Tetragonal ScAuAg from first principles

The starting structure is a calculated one from the Open Quantum Materials Database.

Method
The geometry is from r2SCAN (our DFT code, 500 eV cutoff) under symmetry constraints. Values from PBEsol (our DFT code) follow a separate relaxation.

Computing times, on virtual CPUs of a shared AMD EPYC server
Method | k-points | One run
r2SCAN (our DFT code) | 11×11×5 | 53 s on 1 CPU
r2SCAN (VASP) | 11×11×5 | not given
PBEsol (our DFT code) | 11×11×5 | 25 s on 1 CPU
r2SCAN+rVV10 (our DFT code) | 11×11×5 | 34 s on 1 CPU
HSE06 (our DFT code) | 9×9×4 | 54 s on 6 CPUs
One run is the wall time to compute the 6-atom cell from scratch, at fixed geometry with those k-points, plus any analysis of its bands, orbitals and charges, which differs between methods.

The plasma energy is the unscreened one, from the bands' slopes on the Fermi surface, which was sampled on a fine grid of its own, and not on the k-mesh. It is not the plasmon's energy, which is shifted by transitions between bands. Among metals that have been measured, Drude fits to optical data mostly come within 10% of such values for simple and noble metals. They are up to about 40% lower for transition metals and their compounds, and lower still for strongly correlated ones. The mean over directions is a root mean square. Spin-orbit coupling can matter with Au: in tests on metals with 5d elements, it lowered the plasma energy by 5% typically and 17% at most. The product ρλ of resistivity and mean free path follows from the Fermi surface alone, which was sampled on a fine grid of its own, and not on the k-mesh. It assumes one mean free path λ for all electrons, and gives neither ρ nor λ by itself. The smaller it is, the less resistivity a thin film's or wire's surfaces add. As a guide to real films it is rough: among metals that have been measured, fits to resistivity against thickness match it for some, and are larger for most, at times tenfold. The mean over directions is a harmonic one. Spin-orbit coupling can matter with Au: in tests on W and Pt, it raised ρλ by 10 to 25%.

Structure
The crystal is tetragonal (P4/mmm). Its primitive cell in extended XYZ format, in Å:
6
Lattice="3.5385 0 0 0 3.5385 0 0 0 8.8076" pbc="T T T"
Sc 0 0 0
Sc 1.769 1.769 4.404
Ag 0 0 2.95
Ag 0 0 5.857
Au 1.769 1.769 1.454
Au 1.769 1.769 7.354

Properties
Property | r2SCAN | PBEsol
Formation energy (eV/atom) | −0.616 | −0.613
Volume per atom (Å³) | 18.38 | 17.88
Drude plasma energy (mean over directions), in eV | 4.38 | 4.31
Resistivity times mean free path, ρλ (mean over directions), in 10⁻¹⁶ Ω m² | 16.9 | 16.6

It has no band gap in r2SCAN. It has none in HSE06 either.

Stability
At 0 K, PBEsol finds no imaginary vibration in a supercell of 192 atoms.